Crystal record: PdRu5Ge3 (Amm2)

This crystal was derived from Pt2Ge (P-62m) by replacing 16.7% of the Pt by Pd in an ordered pattern, then replacing Pt by Ru.

How was it computed?
We optimised the atoms and lattice with plane-wave PBEsol in our DFT code, keeping the symmetry. We then ran SCAN+rVV10 (VASP) on the result. For comparison we relaxed it with the hybrid HSE06 (our DFT code) and the machine-learned potential MACE-MPA-0.

Computing times, on virtual CPUs of a shared AMD EPYC server
Method | k-points | One run
PBEsol (our DFT code) | 6×6×9 | 83 s on 1 CPU
SCAN+rVV10 (VASP) | 6×6×9 | not given
r2SCAN (VASP) | 6×6×9 | not given
HSE06 (our DFT code) | 6×6×9 | 2.4 min on 8 CPUs
MACE-MPA-0 | n/a | under 1 s on 1 CPU
PBEsol+DMFT (w2dynamics) | 10×6×6 | not given
One run is the wall time to compute the 9-atom cell from scratch, at fixed geometry with those k-points, plus any analysis of its bands, orbitals and charges, which differs between methods. DMFT's k-points and times are for primitive cells, which can have fewer atoms, and one run covers its bands and all the iterations of its loop.

A machine-learned potential finds that this structure, once disturbed, distorts and gains at least 31 meV per atom. HSE06 tends to make a metal's bands too wide and its moments too large, so a GGA is often nearer to measurement. SCAN+rVV10 is the meta-GGA SCAN with nonlocal correlation for dispersion forces. The density of states is a broadened average over interpolated bands, and can be 20% or more from the value at the Fermi level itself.

Where are the atoms?
data_PdRu5Ge3
_symmetry_space_group_name_H-M 'Amm2'
_symmetry_Int_Tables_number 38
_cell_length_a 3.801
_cell_length_b 11.051
_cell_length_c 6.105
_cell_angle_alpha 90
_cell_angle_beta 90
_cell_angle_gamma 90
loop_
_atom_site_label
_atom_site_fract_x
_atom_site_fract_y
_atom_site_fract_z
Ge1 0 0 0.9852
Ge2 0.5 0.328 0.007
Pd1 0 0 0.3997
Ru1 0 0.2957 0.3033
Ru2 0.5 0 0.739
Ru3 0.5 0.1241 0.1277

What does the calculation predict?
Formation energy (eV/atom): PBEsol gives −0.022, HSE06 gives −0.133, MACE-MPA-0 gives −0.034
Volume per atom (Å³): PBEsol gives 14.25, HSE06 gives 14.24, MACE-MPA-0 gives 14.79
Bulk modulus (GPa): MACE-MPA-0 gives 212
Density of states at E_F (states/eV per atom): PBEsol gives 0.94, HSE06 gives 0.52, SCAN+rVV10 gives 0.79

It has no band gap in PBEsol, and the states at the Fermi level are mainly Ru d. It has none in HSE06 either. Dynamical mean-field theory (PBEsol+DMFT in w2dynamics; U = 5.1 eV and J = 0.7 eV on Pd d; U = 4.7 eV and J = 0.62 eV on Ru d) describes the paramagnet at 600 K. Such results depend on U and J. The paramagnet is a Fermi liquid. It has a mass enhancement of 1.3 and no large unscreened d moment.

What is known of its stability?
At 0 K, MACE-MPA-0 finds it unstable, with imaginary vibration in a supercell of 72 atoms (down to 45i cm⁻¹).